Relaxed structures: TaSbO5

Hydrostatic pressure was applied to TaSbO5. The atoms and the lattice relaxed at each pressure.

TaSbO5 (I4mm), at 5 GPa, relaxed in PBE (GPAW):
{"group": "I4mm", "cell": {"a": 5.297, "c": 9.006}, "sites": [["O", "2a", 0, 0, 0.0001], ["O", "8c", 0.2499, 0.2499, 0.7483], ["Sb", "2a", 0, 0, 0.2111], ["Ta", "2a", 0, 0, 0.7957]]}

TaSbO5 (I4mm), at 10 GPa, relaxed in PBE (GPAW):
{"group": "I4mm", "cell": {"a": 5.282, "c": 8.697}, "sites": [["O", "2a", 0, 0, 0.0005], ["O", "8c", 0.2498, 0.2498, 0.2478], ["Sb", "2a", 0, 0, 0.2164], ["Ta", "2a", 0, 0, 0.7918]]}

TaSbO5 (I4mm), at 20 GPa, relaxed in PBE (GPAW):
{"group": "I4mm", "cell": {"a": 5.281, "c": 7.959}, "sites": [["O", "2a", 0, 0, 0.0007], ["O", "8c", 0.2489, 0.2489, 0.2471], ["Sb", "2a", 0, 0, 0.2325], ["Ta", "2a", 0, 0, 0.7785]]}
